Relaxed structures: Ga2O3

Biaxial strain was applied to Ga2O3 in the (010) plane. Positive strain is tensile. The atoms and the rest of the lattice relaxed, so that the only stress is the imposed one.

Ga2O3 (C2/m), relaxed in vdW-DF3-opt1 (Quantum ESPRESSO):
{"group": "C2/m", "cell": {"a": 12.29, "b": 3.056, "c": 5.824, "beta": 103.7}, "sites": [["Ga", "4i", 0.0907, 0, 0.2952], ["Ga", "4i", 0.159, 0.5, 0.8137], ["O", "4i", 0.0036, 0.5, 0.2448], ["O", "4i", 0.1666, 0, 0.6091], ["O", "4i", 0.1729, 0, 0.0618]]}

Ga2O3 (C2/m), relaxed in rVV10 (VASP):
{"group": "C2/m", "cell": {"a": 12.476, "b": 3.104, "c": 5.907, "beta": 103.65}, "sites": [["Ga", "4i", 0.0905, 0, 0.2948], ["Ga", "4i", 0.1589, 0.5, 0.8132], ["O", "4i", 0.0037, 0.5, 0.2443], ["O", "4i", 0.1659, 0, 0.6087], ["O", "4i", 0.1733, 0, 0.0622]]}

Ga2O3 (C2/m), relaxed in vdW-DF-cx (SIESTA):
{"group": "C2/m", "cell": {"a": 12.317, "b": 3.077, "c": 5.872, "beta": 103.87}, "sites": [["Ga", "4i", 0.0922, 0, 0.2972], ["Ga", "4i", 0.1587, 0.5, 0.814], ["O", "4i", 0.0045, 0.5, 0.2469], ["O", "4i", 0.1701, 0, 0.6106], ["O", "4i", 0.1721, 0, 0.0592]]}

Ga2O3 (C2/m), -1.5% biaxial strain in the (010) plane, relaxed in r2SCAN (our DFT code):
{"group": "C2/m", "cell": {"a": 12.071, "b": 3.068, "c": 5.721, "beta": 103.8}, "sites": [["Ga", "4i", 0.0895, 0, 0.294], ["Ga", "4i", 0.1597, 0.5, 0.8126], ["O", "4i", 0.0035, 0.5, 0.2453], ["O", "4i", 0.1663, 0, 0.609], ["O", "4i", 0.1725, 0, 0.0612]]}

Ga2O3 (C2/m), -1.5% biaxial strain in the (010) plane, relaxed in HSE06 (our DFT code):
{"group": "C2/m", "cell": {"a": 12.094, "b": 3.07, "c": 5.721, "beta": 103.81}, "sites": [["Ga", "4i", 0.0891, 0, 0.2935], ["Ga", "4i", 0.1596, 0.5, 0.8128], ["O", "4i", 0.0036, 0.5, 0.2444], ["O", "4i", 0.1649, 0, 0.609], ["O", "4i", 0.1729, 0, 0.0623]]}

Ga2O3 (C2/m), -1.5% biaxial strain in the (010) plane, relaxed in vdW-DF-cx (SIESTA):
{"group": "C2/m", "cell": {"a": 12.132, "b": 3.104, "c": 5.784, "beta": 103.87}, "sites": [["Ga", "4i", 0.0915, 0, 0.2968], ["Ga", "4i", 0.1596, 0.5, 0.812], ["O", "4i", 0.0045, 0.5, 0.2491], ["O", "4i", 0.171, 0, 0.0565], ["O", "4i", 0.1726, 0, 0.6106]]}

Ga2O3 (C2/m), +1.5% biaxial strain in the (010) plane, relaxed in r2SCAN (our DFT code):
{"group": "C2/m", "cell": {"a": 12.439, "b": 3.014, "c": 5.895, "beta": 103.8}, "sites": [["Ga", "4i", 0.0914, 0, 0.2955], ["Ga", "4i", 0.1578, 0.5, 0.816], ["O", "4i", 0.004, 0.5, 0.2426], ["O", "4i", 0.1622, 0, 0.6094], ["O", "4i", 0.1739, 0, 0.0653]]}

Ga2O3 (C2/m), +1.5% biaxial strain in the (010) plane, relaxed in HSE06 (our DFT code):
{"group": "C2/m", "cell": {"a": 12.463, "b": 3.017, "c": 5.896, "beta": 103.81}, "sites": [["Ga", "4i", 0.0909, 0, 0.2952], ["Ga", "4i", 0.1577, 0.5, 0.8162], ["O", "4i", 0.0042, 0.5, 0.2419], ["O", "4i", 0.1609, 0, 0.6095], ["O", "4i", 0.1742, 0, 0.0662]]}

Ga2O3 (C2/m), +1.5% biaxial strain in the (010) plane, relaxed in vdW-DF-cx (SIESTA):
{"group": "C2/m", "cell": {"a": 12.502, "b": 3.053, "c": 5.96, "beta": 103.87}, "sites": [["Ga", "4i", 0.093, 0, 0.2982], ["Ga", "4i", 0.1579, 0.5, 0.8159], ["O", "4i", 0.0048, 0.5, 0.2456], ["O", "4i", 0.168, 0, 0.6111], ["O", "4i", 0.1729, 0, 0.0615]]}

Ga2O3 (C2/m), +3% biaxial strain in the (010) plane, relaxed in r2SCAN (our DFT code):
{"group": "C2/m", "cell": {"a": 12.623, "b": 2.991, "c": 5.982, "beta": 103.8}, "sites": [["Ga", "4i", 0.0921, 0, 0.2963], ["Ga", "4i", 0.1569, 0.5, 0.8175], ["O", "4i", 0.0046, 0.5, 0.2418], ["O", "4i", 0.1604, 0, 0.6098], ["O", "4i", 0.1742, 0, 0.0664]]}

Ga2O3 (C2/m), +3% biaxial strain in the (010) plane, relaxed in vdW-DF3-opt1 (Quantum ESPRESSO):
{"group": "C2/m", "cell": {"a": 12.66, "b": 3.007, "c": 5.999, "beta": 103.72}, "sites": [["Ga", "4i", 0.0922, 0, 0.2965], ["Ga", "4i", 0.1572, 0.5, 0.8167], ["O", "4i", 0.0044, 0.5, 0.2424], ["O", "4i", 0.1625, 0, 0.6096], ["O", "4i", 0.1741, 0, 0.0652]]}

Ga2O3 (C2/m), +3% biaxial strain in the (010) plane, relaxed in rVV10 (VASP):
{"group": "C2/m", "cell": {"a": 12.851, "b": 3.057, "c": 6.084, "beta": 103.67}, "sites": [["Ga", "4i", 0.0918, 0, 0.296], ["Ga", "4i", 0.1573, 0.5, 0.8163], ["O", "4i", 0.0044, 0.5, 0.2421], ["O", "4i", 0.162, 0, 0.6093], ["O", "4i", 0.1742, 0, 0.0654]]}

Ga2O3 (C2/m), +3% biaxial strain in the (010) plane, relaxed in HSE06 (our DFT code):
{"group": "C2/m", "cell": {"a": 12.647, "b": 2.995, "c": 5.983, "beta": 103.81}, "sites": [["Ga", "4i", 0.0917, 0, 0.296], ["Ga", "4i", 0.1568, 0.5, 0.8177], ["O", "4i", 0.0049, 0.5, 0.2413], ["O", "4i", 0.1592, 0, 0.61], ["O", "4i", 0.1744, 0, 0.0671]]}

Ga2O3 (C2/m), +3% biaxial strain in the (010) plane, relaxed in vdW-DF-cx (SIESTA):
{"group": "C2/m", "cell": {"a": 12.686, "b": 3.031, "c": 6.048, "beta": 103.87}, "sites": [["Ga", "4i", 0.0933, 0, 0.2983], ["Ga", "4i", 0.1573, 0.5, 0.8172], ["O", "4i", 0.005, 0.5, 0.2438], ["O", "4i", 0.1656, 0, 0.611], ["O", "4i", 0.1737, 0, 0.0633]]}

Ga2O3 (C2/m), +3% biaxial strain in the (010) plane, other dimensions held, relaxed in r2SCAN (our DFT code):
{"group": "C2/m", "cell": {"a": 12.623, "b": 3.039, "c": 5.982, "beta": 103.8}, "sites": [["Ga", "4i", 0.091, 0, 0.2958], ["Ga", "4i", 0.1571, 0.5, 0.8169], ["O", "4i", 0.005, 0.5, 0.2415], ["O", "4i", 0.1588, 0, 0.6103], ["O", "4i", 0.1745, 0, 0.0674]]}

Ga2O3 (C2/m), +3% biaxial strain in the (010) plane, other dimensions held, relaxed in HSE06 (our DFT code):
{"group": "C2/m", "cell": {"a": 12.647, "b": 3.042, "c": 5.983, "beta": 103.81}, "sites": [["Ga", "4i", 0.0906, 0, 0.2955], ["Ga", "4i", 0.157, 0.5, 0.817], ["O", "4i", 0.0053, 0.5, 0.2411], ["O", "4i", 0.1576, 0, 0.6105], ["O", "4i", 0.1747, 0, 0.0682]]}

Ga2O3 (C2/m), +3% biaxial strain in the (010) plane, other dimensions held, relaxed in vdW-DF-cx (SIESTA):
{"group": "C2/m", "cell": {"a": 12.686, "b": 3.077, "c": 6.048, "beta": 103.87}, "sites": [["Ga", "4i", 0.0923, 0, 0.2979], ["Ga", "4i", 0.1574, 0.5, 0.817], ["O", "4i", 0.0054, 0.5, 0.2434], ["O", "4i", 0.1639, 0, 0.6116], ["O", "4i", 0.1739, 0, 0.0639]]}
